Relaxed structures from a DFT study of Ge on Ta's site in LiTaO3 (R3c)

They can include metastable forms and reference structures, such as a clean host or a free molecule. Learned potentials proposed many of the starting structures, and made any amorphous part.

A periodic cell (GeLi16O48Ta15, charge -1), relaxed in r2SCAN:
80
Lattice="5.1374 -8.8982 0 -5.1374 -8.8982 0 -5.1374 -2.9661 -9.201" pbc="T T T"
Li -5.138 -11.833 -9.179
Li -7.672 -7.427 -9.179
Li -2.588 -7.438 -9.182
Li -0.001 -11.857 -9.062
Ta -5.138 -14.83 -8.477
Ta -7.734 -10.394 -8.462
Ta -2.544 -10.401 -8.462
Ta -5.131 -5.899 -8.462
O -4.205 -19.554 -7.458
O -4.148 -16.16 -7.51
O -6.783 -15.016 -7.512
O -1.654 -15.045 -7.533
O -4.471 -13.304 -7.517
O -6.69 -11.705 -7.53
O -1.504 -11.664 -7.463
O -4.205 -10.591 -7.517
O -7.066 -8.853 -7.522
O -1.922 -8.835 -7.541
O -4.132 -7.248 -7.518
O -4.548 -4.378 -7.46
Li -5.136 -8.897 -6.889
Li -2.481 -13.323 -6.845
Li -0.012 -8.974 -6.841
Li -2.63 -4.402 -6.843
Ta -2.568 -16.314 -6.187
Ta -5.135 -11.87 -6.187
Ge 0.003 -11.863 -6.2
Ta -2.568 -7.417 -6.185
O -3.549 -17.634 -5.21
O -3.202 -14.776 -5.235
O -6.145 -13.183 -5.23
O -1 -13.131 -5.248
O -3.505 -12.05 -5.201
O -0.594 -10.369 -5.241
O -5.783 -10.329 -5.231
O -3.566 -8.746 -5.225
O -6.054 -7.613 -5.223
O -0.92 -7.636 -5.231
O -3.215 -5.902 -5.214
O -3.544 -3.199 -5.238
Li -0.011 -14.778 -4.616
Li -2.52 -10.388 -4.601
Li 2.533 -10.415 -4.612
Li 0.004 -5.933 -4.531
Ta -2.504 -13.325 -3.93
Ta -0.013 -8.963 -3.928
Ta -5.139 -8.898 -3.885
Ta -2.616 -4.405 -3.928
O -1.643 -17.99 -2.913
O -1.543 -14.672 -2.938
O -4.175 -13.571 -2.932
O 0.926 -13.554 -2.897
O -1.922 -11.814 -2.9
O -4.143 -10.223 -2.913
O 1.009 -10.222 -2.899
O -1.66 -9.118 -2.936
O -4.48 -7.375 -2.917
O 0.618 -7.396 -2.936
O -1.571 -5.735 -2.935
O -1.92 -2.899 -2.941
Li 0.003 -11.865 -2.273
Li -2.539 -7.39 -2.267
Li 2.536 -7.4 -2.266
Li 0.011 -2.999 -2.271
Ta -0.005 -14.839 -1.587
Ta -2.566 -10.373 -1.585
Ta 2.576 -10.389 -1.585
Ta 0 -5.934 -1.617
O -0.998 -16.163 -0.617
O -0.647 -13.3 -0.621
O -3.563 -11.685 -0.593
O 1.575 -11.711 -0.617
O -0.919 -10.577 -0.614
O 1.944 -8.867 -0.595
O -3.22 -8.848 -0.616
O -1.028 -7.24 -0.628
O 1.644 -6.171 -0.627
O -3.512 -6.141 -0.589
O -0.616 -4.394 -0.627
O -0.914 -1.684 -0.612

A periodic cell (GeLi16O48Ta15, charge +1), relaxed in r2SCAN:
80
Lattice="5.1374 -8.8982 0 -5.1374 -8.8982 0 -5.1374 -2.9661 -9.201" pbc="T T T"
Li -0.074 -11.81 -9.199
Li -2.652 -16.329 -9.149
Li -5.094 -11.899 -9.14
Li -2.559 -7.434 -9.136
Ta -5.218 -6.11 -8.576
Ta -5.156 -14.825 -8.466
Ta -7.696 -10.399 -8.456
Ta -2.533 -10.359 -8.463
O -1.701 -15.093 -7.564
O -1.911 -8.789 -7.564
O -4.202 -19.475 -7.463
O -4.155 -16.141 -7.49
O -6.796 -15.003 -7.501
O -4.461 -13.289 -7.532
O -6.678 -11.705 -7.492
O -1.426 -11.565 -7.485
O -4.18 -10.589 -7.501
O -7.07 -8.871 -7.501
O -4.156 -7.294 -7.509
O -4.686 -4.559 -7.222
Li -2.422 -13.286 -6.936
Li -0.027 -8.822 -6.875
Li -5.133 -8.929 -6.819
Li -2.561 -4.431 -6.747
Ta -2.569 -16.311 -6.172
Ta -5.09 -11.877 -6.191
Ge 0.11 -11.599 -6.205
Ta -2.583 -7.42 -6.179
O -0.457 -13.376 -5.983
O -3.581 -17.624 -5.203
O -3.136 -14.737 -5.193
O -6.113 -13.169 -5.213
O -3.378 -12.116 -5.248
O -0.662 -10.386 -5.151
O -5.723 -10.35 -5.212
O -3.559 -8.74 -5.205
O -0.928 -7.66 -5.228
O -6.057 -7.639 -5.223
O -3.167 -5.877 -5.216
O -3.483 -3.104 -5.245
Li -7.678 -10.366 -4.577
Li -2.551 -10.404 -4.583
Li -5.075 -5.971 -4.609
Li -0.104 -5.982 -4.625
Ta -5.138 -8.902 -3.871
Ta -0.014 -8.937 -3.897
Ta -2.606 -4.372 -3.916
Ta -2.751 -13.337 -3.779
O -1.541 -14.595 -3.006
O -1.635 -18.001 -2.902
O 0.91 -13.521 -2.935
O -1.941 -11.831 -2.918
O -4.132 -10.222 -2.896
O 1.003 -10.188 -2.871
O -1.652 -9.097 -2.885
O -4.496 -7.343 -2.943
O 0.638 -7.341 -2.945
O -1.579 -5.734 -2.927
O -1.921 -2.887 -2.917
O -4.3 -13.464 -2.823
Li -2.536 -16.304 -2.26
Li -2.611 -7.384 -2.33
Li -0.073 -2.869 -2.276
Li -0.016 -11.845 -2.244
Ta 0.01 -14.803 -1.602
Ta -2.573 -10.359 -1.563
Ta 2.555 -10.383 -1.558
Ta -0.055 -6.043 -1.595
O -1.045 -16.116 -0.689
O -0.638 -13.287 -0.619
O 1.556 -11.706 -0.614
O -0.93 -10.584 -0.611
O -3.255 -8.878 -0.56
O 1.957 -8.852 -0.573
O -1.024 -7.327 -0.609
O -3.508 -6.166 -0.607
O 1.6 -6.134 -0.628
O -0.724 -4.475 -0.597
O -0.917 -1.708 -0.585
O -3.595 -11.665 -0.522

A periodic cell (GeLi16O48Ta15, charge +1, atomic moments summing to 1.7 μB), relaxed in r2SCAN:
80
Lattice="5.1374 -8.8982 0 -5.1374 -8.8982 0 -5.1374 -2.9661 -9.201" pbc="T T T"
Li -2.567 -16.304 -9.17
Li -5.14 -11.87 -9.177
Li -0.003 -11.863 -9.187
Li -2.555 -7.421 -9.166
Ta -5.139 -14.831 -8.471
Ta -7.73 -10.389 -8.475
Ta -2.55 -10.398 -8.472
Ta -5.129 -5.909 -8.473
O -4.23 -19.518 -7.485
O -4.123 -16.137 -7.497
O -6.773 -15.049 -7.497
O -1.632 -15.028 -7.519
O -4.503 -13.296 -7.503
O -6.713 -11.696 -7.519
O -1.521 -11.704 -7.497
O -4.206 -10.591 -7.508
O -1.916 -8.86 -7.527
O -7.064 -8.849 -7.514
O -4.129 -7.249 -7.509
O -4.507 -4.371 -7.49
Li -5.122 -17.779 -6.902
Li -2.578 -13.344 -6.906
Li -5.135 -8.896 -6.851
Li -2.569 -4.468 -6.893
Ge 0.003 -11.866 -6.411
Ta -2.541 -16.324 -6.192
Ta -5.145 -11.84 -6.192
Ta -2.587 -7.439 -6.188
O -3.561 -17.616 -5.205
O -3.123 -14.727 -5.24
O -6.23 -13.139 -5.239
O -0.905 -13.069 -5.243
O -3.523 -12.075 -5.193
O -0.604 -10.479 -5.245
O -5.79 -10.317 -5.224
O -3.572 -8.758 -5.219
O -0.914 -7.722 -5.236
O -6.041 -7.613 -5.216
O -3.193 -5.904 -5.206
O -3.634 -3.144 -5.243
Li -2.566 -10.399 -4.579
Li 2.552 -10.378 -4.581
Li -5.118 -5.92 -4.59
Li 0.003 -5.936 -4.584
Ta -2.599 -13.328 -3.859
Ta -5.14 -8.898 -3.869
Ta 0.036 -8.88 -3.857
Ta -2.568 -4.49 -3.856
O -1.646 -17.999 -2.909
O -1.556 -14.647 -2.934
O -4.225 -13.558 -2.909
O 0.925 -13.539 -2.914
O -1.912 -11.82 -2.914
O -4.136 -10.219 -2.906
O 0.995 -10.229 -2.912
O -1.63 -9.123 -2.939
O -4.486 -7.364 -2.914
O 0.652 -7.358 -2.911
O -1.555 -5.785 -2.91
O -1.942 -2.918 -2.945
Li -2.566 -7.433 -2.279
Li 2.583 -7.406 -2.27
Li -0.013 -2.957 -2.279
Li 0.002 -11.867 -2.238
Ta -0.003 -14.828 -1.585
Ta -2.559 -10.383 -1.587
Ta 2.567 -10.394 -1.585
Ta 0.002 -5.931 -1.528
O -1.002 -16.152 -0.623
O -0.635 -13.298 -0.615
O -3.561 -11.692 -0.594
O 1.568 -11.701 -0.611
O -0.923 -10.588 -0.608
O 1.937 -8.861 -0.6
O -3.203 -8.847 -0.623
O -1.011 -7.254 -0.605
O 1.655 -6.15 -0.605
O -3.503 -6.136 -0.593
O -0.637 -4.394 -0.604
O -0.919 -1.696 -0.621

A periodic cell (GeLi16O48Ta15, charge +3), relaxed in r2SCAN:
80
Lattice="5.1374 -8.8982 0 -5.1374 -8.8982 0 -5.1374 -2.9661 -9.201" pbc="T T T"
Li -5.094 -11.899 -9.151
Li -2.576 -16.308 -9.135
Li -2.587 -7.416 -9.126
Ta -5.156 -14.84 -8.537
Ta -7.69 -10.373 -8.513
Ta -2.557 -10.419 -8.487
Ta -5.137 -5.9 -8.474
O -4.27 -19.273 -7.552
O -1.606 -14.99 -7.465
O -4.591 -13.323 -7.462
O -4.224 -10.641 -7.508
O -1.917 -8.93 -7.481
O -7.067 -8.82 -7.526
O -4.113 -7.244 -7.503
O -4.12 -16.056 -7.436
O -6.729 -15.103 -7.435
O -1.588 -11.8 -7.443
O -6.814 -11.681 -7.437
O -4.453 -4.366 -7.439
Li -2.69 -13.386 -6.982
Li -5.138 -17.616 -6.941
Li -7.655 -13.445 -6.916
Li -5.132 -8.902 -6.938
Ge 0.074 -11.722 -6.789
Ta -2.508 -16.332 -6.179
Ta -5.169 -11.832 -6.182
Ta -2.619 -7.486 -6.176
Li -5.147 -14.863 -5.629
O -0.906 -7.767 -5.258
O -3.565 -17.599 -5.181
O -3.107 -14.7 -5.242
O -6.25 -13.174 -5.244
O -3.526 -12.111 -5.178
O 1.265 -12.031 -5.187
O -0.604 -10.765 -5.179
O -5.844 -10.338 -5.197
O -3.576 -8.818 -5.201
O -6.023 -7.61 -5.193
O -3.19 -5.945 -5.171
O -0.067 -11.965 -4.495
Li -2.582 -10.45 -4.523
Li 2.505 -10.379 -4.517
Li -5.038 -6.074 -4.399
Ta -5.156 -8.936 -3.901
Ta -2.822 -13.38 -3.764
Ta 0.067 -8.754 -3.808
Ta -2.481 -4.601 -3.808
O -1.567 -14.594 -2.978
O 0.931 -13.616 -2.941
O -2 -11.839 -2.939
O 1.025 -10.181 -2.925
O -1.604 -9.145 -2.95
O -4.545 -7.411 -2.871
O -1.982 -2.961 -2.95
O -1.614 -18.025 -2.845
O -4.348 -13.487 -2.773
O -4.16 -10.198 -2.844
O 0.715 -7.338 -2.81
O -1.594 -5.863 -2.79
Li -0.006 -11.867 -2.404
Li -2.486 -16.308 -2.254
Li -2.629 -7.498 -2.285
Li -0.087 -2.889 -2.212
Ta -0.001 -14.802 -1.575
Ta -2.542 -10.4 -1.585
Ta 2.526 -10.421 -1.587
Ta -0.019 -5.946 -1.45
Li -5.148 -8.908 -0.948
O -1.049 -16.159 -0.657
O -0.694 -13.31 -0.594
O 1.56 -11.751 -0.604
O -3.547 -11.674 -0.553
O -0.905 -10.575 -0.607
O 1.931 -8.909 -0.562
O -3.191 -8.825 -0.646
O -3.505 -6.117 -0.613
O -0.917 -1.746 -0.647
O -0.976 -7.304 -0.533
O 1.64 -6.145 -0.535
O -0.655 -4.423 -0.507

A periodic cell (GeLi16O48Ta15, atomic moments summing to 0.8 μB), relaxed in r2SCAN:
80
Lattice="5.1374 -8.8982 0 -5.1374 -8.8982 0 -5.1374 -2.9661 -9.201" pbc="T T T"
Li -5.137 -11.86 -9.183
Li -7.672 -7.407 -9.187
Li -2.582 -7.42 -9.167
Li -0.002 -11.874 -9.121
Ta -5.144 -14.836 -8.476
Ta -7.735 -10.391 -8.471
Ta -2.544 -10.392 -8.469
Ta -5.127 -5.889 -8.464
O -4.21 -19.528 -7.468
O -4.142 -16.146 -7.498
O -6.787 -15.021 -7.511
O -1.648 -15.04 -7.542
O -4.491 -13.3 -7.512
O -6.701 -11.7 -7.521
O -1.522 -11.677 -7.468
O -4.204 -10.589 -7.513
O -7.06 -8.85 -7.522
O -1.927 -8.838 -7.535
O -4.132 -7.237 -7.515
O -4.556 -4.356 -7.47
Li -2.553 -13.345 -6.91
Li -5.126 -8.886 -6.872
Li -2.625 -4.43 -6.861
Li -0.016 -8.934 -6.849
Ge -0.021 -11.8 -6.297
Ta -2.55 -16.325 -6.198
Ta -5.141 -11.855 -6.197
Ta -2.57 -7.413 -6.181
O -0.596 -10.35 -5.265
O -3.545 -17.612 -5.206
O -3.128 -14.732 -5.25
O -6.198 -13.149 -5.233
O -0.919 -13.095 -5.234
O -3.502 -12.068 -5.206
O -5.784 -10.327 -5.228
O -3.566 -8.744 -5.222
O -6.043 -7.617 -5.224
O -0.923 -7.625 -5.228
O -3.214 -5.896 -5.208
O -3.624 -3.191 -5.229
Li -2.524 -10.389 -4.638
Li 2.541 -10.393 -4.551
Li -5.134 -5.909 -4.634
Li 0.008 -5.953 -4.537
Ta -2.575 -13.324 -3.876
Ta -0.016 -8.959 -3.934
Ta -5.136 -8.902 -3.878
Ta -2.586 -4.467 -3.878
O -1.646 -17.999 -2.921
O -1.554 -14.654 -2.935
O -4.205 -13.56 -2.926
O 0.927 -13.546 -2.895
O -1.909 -11.815 -2.909
O -4.143 -10.224 -2.909
O 1.006 -10.216 -2.904
O -1.655 -9.117 -2.935
O -4.487 -7.37 -2.911
O 0.613 -7.379 -2.942
O -1.569 -5.76 -2.921
O -1.941 -2.91 -2.945
Li 0.009 -11.855 -2.289
Li -2.555 -7.419 -2.278
Li 2.539 -7.414 -2.302
Li -0.016 -2.978 -2.249
Ta -0.007 -14.836 -1.584
Ta -2.565 -10.372 -1.59
Ta 2.566 -10.383 -1.583
Ta 0.008 -5.958 -1.575
O -0.996 -16.159 -0.613
O -0.645 -13.303 -0.611
O -3.562 -11.681 -0.595
O 1.571 -11.702 -0.612
O -0.924 -10.582 -0.612
O 1.941 -8.86 -0.595
O -3.214 -8.846 -0.615
O -1.02 -7.254 -0.613
O 1.654 -6.159 -0.62
O -3.506 -6.137 -0.591
O -0.613 -4.399 -0.627
O -0.918 -1.688 -0.624

A periodic cell (GeLi16O48Ta15, charge -3), relaxed in r2SCAN:
80
Lattice="5.1374 -8.8982 0 -5.1374 -8.8982 0 -5.1374 -2.9661 -9.201" pbc="T T T"
Li -2.588 -7.46 -9.187
Li -7.651 -7.424 -9.188
Li 0 -11.85 -8.924
Ta -5.135 -14.84 -8.47
Ta -7.708 -10.373 -8.475
Ta -2.577 -10.407 -8.473
Ta -5.115 -5.94 -8.473
O -4.212 -19.365 -7.65
O -1.676 -11.777 -7.644
O -4.373 -4.485 -7.614
O -4.148 -16.177 -7.513
O -1.652 -15.057 -7.511
O -6.783 -15.025 -7.511
O -4.464 -13.315 -7.519
O -6.688 -11.716 -7.511
O -4.24 -10.579 -7.525
O -7.029 -8.847 -7.522
O -1.92 -8.849 -7.517
O -4.132 -7.297 -7.519
Li -5.134 -8.902 -6.895
Li -2.456 -13.339 -6.821
Li -0.037 -9.008 -6.824
Li -2.614 -4.37 -6.81
Ta -2.587 -16.308 -6.177
Ta -5.132 -11.9 -6.175
Ta -2.548 -7.417 -6.174
Ge 0.013 -11.88 -6.099
O -3.555 -17.664 -5.216
O -3.285 -14.837 -5.208
O -1.096 -13.396 -5.19
O -6.065 -13.237 -5.215
O -3.482 -12.058 -5.211
O -5.764 -10.348 -5.208
O -0.773 -10.169 -5.164
O -3.566 -8.737 -5.205
O -6.069 -7.638 -5.203
O -0.923 -7.552 -5.203
O -3.231 -5.902 -5.214
O -3.267 -3.171 -5.192
Li -0.004 -14.842 -4.586
Li -2.57 -10.384 -4.583
Li -2.557 -1.498 -4.586
Li -0.002 -5.934 -4.467
Ta -2.497 -13.353 -3.909
Ta -0.028 -8.971 -3.915
Ta -5.136 -8.907 -3.887
Ta -2.605 -4.403 -3.905
O -1.545 -5.773 -2.955
O -1.64 -18.011 -2.916
O -1.587 -14.698 -2.851
O -4.22 -13.57 -2.949
O 0.896 -13.543 -2.922
O -1.892 -11.814 -2.921
O 1.009 -10.262 -2.918
O -4.127 -10.229 -2.921
O -4.486 -7.375 -2.925
O 0.649 -7.378 -2.938
O -1.891 -2.939 -2.853
O -1.641 -9.076 -2.834
Li 0.005 -11.866 -2.273
Li -2.518 -7.367 -2.229
Li 2.513 -7.411 -2.234
Li 0.025 -3.028 -2.242
Ta -0.001 -14.853 -1.572
Ta -2.568 -10.377 -1.578
Ta 2.581 -10.392 -1.573
Ta 0.009 -5.941 -1.642
O -3.559 -11.75 -0.664
O 1.885 -8.845 -0.679
O -1.013 -7.26 -0.662
O -3.454 -6.114 -0.679
O 1.657 -6.147 -0.656
O -0.987 -16.165 -0.613
O -0.637 -13.31 -0.603
O 1.571 -11.712 -0.601
O -0.918 -10.601 -0.599
O -3.219 -8.874 -0.606
O -0.635 -4.416 -0.647
O -0.925 -1.688 -0.603
Li -0.015 -8.866 -0.002

A periodic cell (GeLi38O114Ta37, charge -1), relaxed in r2SCAN:
190
Lattice="7.706 10.3812 4.6005 12.8434 -1.483 -4.6005 -5.1374 11.8642 -4.6005" pbc="T T T"
Li 7.704 10.385 -9.05
O 6.197 10.581 -7.451
O 8.291 8.973 -7.449
O 8.634 11.591 -7.45
Li 5.209 8.922 -6.838
Li 10.217 8.938 -6.837
Li 7.697 13.279 -6.837
Ta 10.277 5.93 -6.175
Ta 2.568 10.379 -6.174
Ge 7.706 10.382 -6.187
Ta 10.276 14.832 -6.175
O 12.202 3.015 -5.224
O 9.275 4.602 -5.224
O 6.782 5.729 -5.229
O 11.928 5.724 -5.225
O 9.629 7.441 -5.207
O 4.507 7.467 -5.228
O 1.563 9.055 -5.224
O 6.702 9.119 -5.238
O 11.833 9.068 -5.226
O 9.301 10.145 -5.235
O -0.921 10.174 -5.223
O 4.198 10.191 -5.202
O 1.919 11.916 -5.227
O 7.114 11.882 -5.236
O 12.2 11.908 -5.229
O 4.14 13.509 -5.228
O 9.294 13.516 -5.205
O 6.783 14.611 -5.228
O 11.93 14.629 -5.226
O 9.632 16.368 -5.226
O 11.841 17.958 -5.222
Li 10.276 2.958 -4.563
Li 2.585 7.421 -4.566
Li 12.832 7.424 -4.565
Li 7.695 7.46 -4.617
Li 10.241 11.834 -4.614
Li -0.005 11.867 -4.563
Li 5.18 11.854 -4.609
Li 7.705 16.297 -4.566
Li 12.852 16.317 -4.563
Ta 12.857 4.447 -3.881
Ta 7.701 4.457 -3.88
Ta -0.009 8.886 -3.882
Ta 5.205 8.922 -3.926
Ta 10.221 8.945 -3.926
Ta 2.577 13.346 -3.88
Ta 7.692 13.277 -3.926
Ta 12.838 13.339 -3.88
Ta 10.269 17.809 -3.881
Ta 10.306 -0.025 -3.84
Ta -2.606 13.331 -3.84
Ta 15.418 17.837 -3.84
O 8.635 -0.21 -2.914
O 5.78 1.53 -2.917
O 10.919 1.542 -2.929
O 3.569 3.125 -2.916
O 8.706 3.129 -2.924
O 13.844 3.118 -2.915
O 6.058 4.242 -2.923
O 11.2 4.249 -2.924
O 3.218 5.974 -2.923
O 8.354 5.979 -2.918
O 13.487 5.985 -2.925
O 1.006 7.575 -2.923
O 6.157 7.575 -2.935
O 11.271 7.61 -2.932
O -1.655 8.699 -2.917
O 3.523 8.681 -2.934
O 8.626 8.696 -2.9
O 13.768 8.7 -2.922
O 0.648 10.423 -2.925
O 5.787 10.429 -2.901
O 10.913 10.445 -2.936
O 16.06 10.429 -2.919
O -1.557 12.021 -2.926
O 3.569 12.023 -2.916
O 8.708 12.022 -2.9
O 13.847 12.025 -2.921
O 0.925 13.142 -2.925
O 6.049 13.128 -2.936
O 11.196 13.145 -2.917
O 16.335 13.141 -2.916
O -1.931 14.874 -2.916
O 3.212 14.881 -2.924
O 8.324 14.857 -2.935
O 13.487 14.875 -2.926
O 1.002 16.476 -2.915
O 6.132 16.473 -2.92
O 11.27 16.475 -2.922
O 16.414 16.483 -2.913
O 3.489 17.594 -2.918
O 8.624 17.588 -2.924
O 13.757 17.584 -2.928
O 10.929 19.33 -2.917
Li 7.708 1.482 -2.266
Li 0.006 5.932 -2.263
Li 5.144 5.936 -2.271
Li 15.408 5.937 -2.263
Li 10.281 5.951 -2.28
Li 2.582 10.365 -2.281
Li 7.706 10.38 -2.271
Li 12.836 10.385 -2.27
Li -0.001 14.827 -2.266
Li 5.137 14.822 -2.27
Li 10.254 14.826 -2.28
Li 15.41 14.832 -2.267
Li 7.703 19.273 -2.263
Ta -0.005 2.959 -1.572
Ta 5.13 2.956 -1.567
Ta 10.278 2.973 -1.585
Ta 2.592 7.435 -1.6
Ta 7.706 7.414 -1.585
Ta 12.815 7.423 -1.6
Ta 17.989 7.413 -1.571
Ta 0.006 11.856 -1.585
Ta 5.138 11.864 -1.584
Ta 10.276 11.863 -1.584
Ta 15.424 11.861 -1.568
Ta 2.565 16.324 -1.567
Ta 7.713 16.283 -1.599
Ta 12.835 16.311 -1.585
Ta 5.135 20.769 -1.571
O 1.919 0.049 -0.608
O 4.125 1.649 -0.607
O 1.632 2.75 -0.592
O 6.786 2.761 -0.619
O 4.495 4.5 -0.619
O 9.629 4.501 -0.623
O 1.576 6.103 -0.623
O 6.705 6.09 -0.619
O 11.837 6.094 -0.623
O 4.227 7.213 -0.62
O 9.353 7.209 -0.618
O 14.479 7.212 -0.624
O 7.063 8.944 -0.614
O 17.355 8.938 -0.593
O 1.93 8.95 -0.625
O 12.193 8.954 -0.621
O 4.137 10.543 -0.617
O 9.276 10.542 -0.612
O 14.409 10.541 -0.617
O 19.55 10.535 -0.607
O 17.061 11.646 -0.608
O 1.653 11.659 -0.622
O 6.784 11.661 -0.613
O 11.925 11.66 -0.62
O 4.492 13.397 -0.621
O 9.633 13.395 -0.619
O 14.769 13.396 -0.62
O 1.568 14.99 -0.618
O 6.703 14.98 -0.618
O 11.84 14.986 -0.621
O 4.218 16.106 -0.618
O 9.356 16.103 -0.624
O 7.067 17.833 -0.625
O 1.936 17.852 -0.609
O 4.135 19.458 -0.591
O 1.653 20.561 -0.607
Li 2.571 4.446 0.036
Li 7.706 4.448 0.039
Li 5.141 8.901 0.038
Li 10.272 8.897 0.038
Li 15.415 8.9 0.036
Li 2.57 13.348 0.04
Li 7.709 13.343 0.038
Li 12.846 13.346 0.039
Li 5.136 17.796 0.036
Ta 5.139 5.934 0.721
Ta 10.273 5.933 0.72
Ta 2.57 10.381 0.719
Ta 7.705 10.381 0.721
Ta 12.839 10.381 0.722
Ta 5.138 14.827 0.721
Ta 10.274 14.828 0.72
O 3.489 5.729 1.677
O 5.788 7.465 1.685
O 10.913 7.466 1.685
O 3.577 9.064 1.687
O 8.705 9.057 1.688
O 13.844 9.057 1.679
O 6.059 10.179 1.687
O 11.192 10.18 1.686
O 8.354 11.911 1.686
O 6.138 13.503 1.687
O 8.628 14.617 1.686
O 5.785 16.361 1.676
Li 7.708 7.413 2.357
Li 5.135 11.862 2.357
Li 10.274 11.866 2.357

A periodic cell (GeLi38O114Ta37, charge +1, atomic moments summing to 1.7 μB), relaxed in r2SCAN:
190
Lattice="7.706 10.3812 4.6005 12.8434 -1.483 -4.6005 -5.1374 11.8642 -4.6005" pbc="T T T"
O 8.34 8.979 -7.506
O 6.176 10.531 -7.51
O 8.6 11.63 -7.504
Li 5.117 8.901 -6.92
Li 10.275 8.87 -6.91
Li 7.722 13.366 -6.918
Ge 7.704 10.379 -6.413
Ta 10.275 5.923 -6.186
Ta 2.563 10.38 -6.185
Ta 10.278 14.831 -6.186
O 4.584 7.512 -5.256
O 11.752 9.109 -5.254
O 7.086 11.764 -5.25
O 6.784 14.519 -5.256
O 12.198 3.016 -5.227
O 9.279 4.603 -5.223
O 6.809 5.725 -5.227
O 11.922 5.731 -5.223
O 9.629 7.465 -5.231
O 1.572 9.054 -5.222
O 6.814 9.159 -5.249
O -0.919 10.174 -5.226
O 4.218 10.174 -5.227
O 9.212 10.22 -5.249
O 1.917 11.907 -5.225
O 12.188 11.931 -5.227
O 4.122 13.485 -5.225
O 9.269 13.502 -5.229
O 11.922 14.63 -5.224
O 9.625 16.356 -5.223
O 11.84 17.952 -5.224
Li 10.276 2.954 -4.577
Li 2.595 7.414 -4.586
Li 7.725 7.421 -4.586
Li 12.83 7.435 -4.587
Li 5.134 11.844 -4.579
Li -0.009 11.866 -4.576
Li 10.257 11.873 -4.579
Li 7.694 16.288 -4.586
Li 12.851 16.316 -4.577
Ta 10.283 -0.017 -3.881
Ta 7.705 4.446 -3.886
Ta 12.835 4.451 -3.884
Ta 0.004 8.901 -3.883
Ta 5.114 8.919 -3.868
Ta 10.268 8.863 -3.866
Ta -2.591 13.343 -3.881
Ta 2.566 13.345 -3.885
Ta 12.843 13.346 -3.886
Ta 7.736 13.356 -3.866
Ta 10.274 17.787 -3.883
Ta 15.42 17.813 -3.881
O 6.153 7.589 -2.951
O 10.899 10.432 -2.953
O 6.064 13.121 -2.951
O 8.635 -0.217 -2.921
O 5.771 1.528 -2.925
O 10.93 1.515 -2.932
O 3.57 3.13 -2.925
O 8.709 3.111 -2.929
O 13.847 3.134 -2.926
O 6.061 4.239 -2.925
O 11.197 4.229 -2.916
O 3.215 5.993 -2.939
O 8.353 5.975 -2.926
O 13.482 5.98 -2.925
O 1.005 7.579 -2.923
O 11.264 7.569 -2.924
O -1.643 8.685 -2.927
O 3.493 8.703 -2.928
O 8.617 8.704 -2.924
O 13.75 8.686 -2.938
O 0.632 10.432 -2.917
O 5.796 10.431 -2.924
O 16.051 10.425 -2.927
O -1.587 12.021 -2.929
O 3.566 12.023 -2.924
O 8.703 12.007 -2.925
O 13.845 12.027 -2.924
O 0.907 13.145 -2.929
O 11.196 13.144 -2.925
O 16.338 13.133 -2.924
O -1.939 14.873 -2.922
O 3.208 14.876 -2.926
O 8.36 14.869 -2.927
O 13.498 14.885 -2.931
O 1.004 16.481 -2.923
O 6.15 16.463 -2.937
O 11.286 16.481 -2.914
O 16.417 16.485 -2.919
O 3.493 17.586 -2.926
O 8.628 17.584 -2.924
O 13.771 17.606 -2.932
O 10.91 19.324 -2.927
Li 7.694 1.47 -2.273
Li -0.002 5.932 -2.269
Li 5.138 5.936 -2.281
Li 10.272 5.916 -2.261
Li 15.409 5.927 -2.269
Li 2.557 10.386 -2.262
Li 7.705 10.377 -2.252
Li 12.835 10.377 -2.281
Li -0.005 14.841 -2.273
Li 5.14 14.823 -2.281
Li 10.286 14.834 -2.261
Li 15.424 14.824 -2.274
Li 7.707 19.277 -2.269
Ta 10.249 2.945 -1.596
Ta -0.008 2.966 -1.589
Ta 5.131 2.962 -1.58
Ta 2.56 7.402 -1.576
Ta 7.698 7.411 -1.585
Ta 12.858 7.41 -1.574
Ta 17.982 7.405 -1.589
Ta -0.005 11.891 -1.597
Ta 5.139 11.868 -1.583
Ta 10.279 11.855 -1.584
Ta 15.415 11.857 -1.58
Ta 2.569 16.317 -1.58
Ta 7.7 16.325 -1.574
Ta 12.871 16.3 -1.597
Ta 5.142 20.765 -1.588
O 1.923 0.051 -0.634
O 4.12 1.65 -0.614
O 1.63 2.755 -0.61
O 6.78 2.757 -0.626
O 4.49 4.498 -0.627
O 9.648 4.476 -0.62
O 1.568 6.088 -0.622
O 6.697 6.09 -0.633
O 11.843 6.089 -0.628
O 4.215 7.211 -0.63
O 9.35 7.196 -0.63
O 14.493 7.211 -0.623
O 1.923 8.945 -0.631
O 7.064 8.944 -0.625
O 12.197 8.942 -0.631
O 17.348 8.933 -0.612
O 4.128 10.549 -0.628
O 9.272 10.541 -0.623
O 14.41 10.536 -0.624
O 19.542 10.537 -0.633
O 17.059 11.64 -0.616
O 1.621 11.652 -0.619
O 6.784 11.656 -0.624
O 11.926 11.651 -0.635
O 4.496 13.401 -0.635
O 9.642 13.396 -0.631
O 14.772 13.392 -0.627
O 1.567 14.993 -0.625
O 6.707 14.988 -0.629
O 11.85 15.014 -0.617
O 4.22 16.108 -0.626
O 9.354 16.108 -0.63
O 7.058 17.844 -0.624
O 1.939 17.852 -0.616
O 4.14 19.453 -0.609
O 1.652 20.552 -0.633
Li 2.565 4.442 0.034
Li 7.707 4.446 0.031
Li 5.135 8.9 0.028
Li 10.272 8.891 0.028
Li 15.418 8.896 0.034
Li 2.567 13.344 0.03
Li 7.712 13.344 0.028
Li 12.843 13.346 0.03
Li 5.135 17.799 0.034
Ta 5.133 5.93 0.715
Ta 10.276 5.931 0.719
Ta 2.566 10.376 0.718
Ta 7.704 10.379 0.722
Ta 12.842 10.376 0.715
Ta 5.137 14.83 0.715
Ta 10.271 14.83 0.718
O 3.489 5.723 1.676
O 5.78 7.462 1.671
O 10.92 7.457 1.675
O 3.565 9.058 1.677
O 8.71 9.056 1.675
O 13.846 9.058 1.678
O 6.055 10.172 1.674
O 11.195 10.173 1.672
O 8.349 11.913 1.673
O 6.139 13.507 1.673
O 8.629 14.627 1.675
O 5.78 16.361 1.675
Li 7.707 7.413 2.329
Li 5.134 11.859 2.329
Li 10.271 11.865 2.329
Li 7.7 10.38 4.59
